Computed properties of YbPt5 (Cm)

This crystal was built from PuPt5 (F-43m) by replacing Pu by Yb.

Method
The geometry is from PBEsol (VASP, 450 eV cutoff) under symmetry constraints. Values from the machine-learned potential PET-OMat-S follow a separate relaxation.

Computing times, on virtual CPUs of a shared AMD EPYC server
Method | k-points | One run
PBEsol (VASP) | 7×7×4 | 4 min on 2 CPUs
MGGAC (VASP) | 7×7×4 | 2.4 min on 4 CPUs
r2SCAN (VASP) | 7×7×4 | 50 s on 16 CPUs
PET-OMat-S | n/a | under 1 s on 1 CPU
One run is the wall time to compute the 12-atom cell from scratch, at fixed geometry with those k-points, plus any analysis of its bands, orbitals and charges, which differs between methods.

A machine-learned potential finds that this structure, once disturbed, distorts and gains at least 10 meV per atom. PBEsol: The 4f electrons are frozen in the core as in Yb2+, so there are no 4f levels or moments. PBEsol (VASP): With the Yb_2 pseudopotential, volumes can be far from those in all-electron runs with the same functional: YbO's is 5% smaller and YbF2's over 10% smaller, while YbS's is 4% larger. The density of states is a broadened average over interpolated bands, and can be 20% or more from the value at the Fermi level itself.

Properties
Property | Method and value
Formation energy (eV/atom) | PBEsol gives −0.459, PET-OMat-S gives −0.617
Volume per atom (Å³) | PBEsol gives 16.66, PET-OMat-S gives 17.45
Density of states within 0.4 eV of E_F (states/eV per atom) | PBEsol gives 0.94

It has no band gap in PBEsol. In our DFT code, PBEsol gives a density of states within 0.4 eV of E_F of 3.21 states/eV per atom. rVV10 in our DFT code disagrees on the density of states within 0.4 eV of E_F, giving 3.03 states/eV per atom. r2SCAN in our DFT code has no result, as its electronic state failed the program's own checks. The hybrid HSE06 in our DFT code has no result, as its electronic state failed the program's own checks.

Stability
At 0 K, PET-OMat-S finds a vibration that is very soft or unstable.

Structure
data_YbPt5
_symmetry_space_group_name_H-M 'Cm'
_symmetry_Int_Tables_number 8
_cell_length_a 8.982
_cell_length_b 5.246
_cell_length_c 5.17
_cell_angle_alpha 90
_cell_angle_beta 124.84
_cell_angle_gamma 90
loop_
_atom_site_label
_atom_site_fract_x
_atom_site_fract_y
_atom_site_fract_z
Pt1 0.7519 0 0.249
Pt2 0.3489 0 0.1287
Pt3 0.4049 0 0.6841
Pt4 0.1258 0.2506 0.5978
Yb1 0.9926 0 0.9926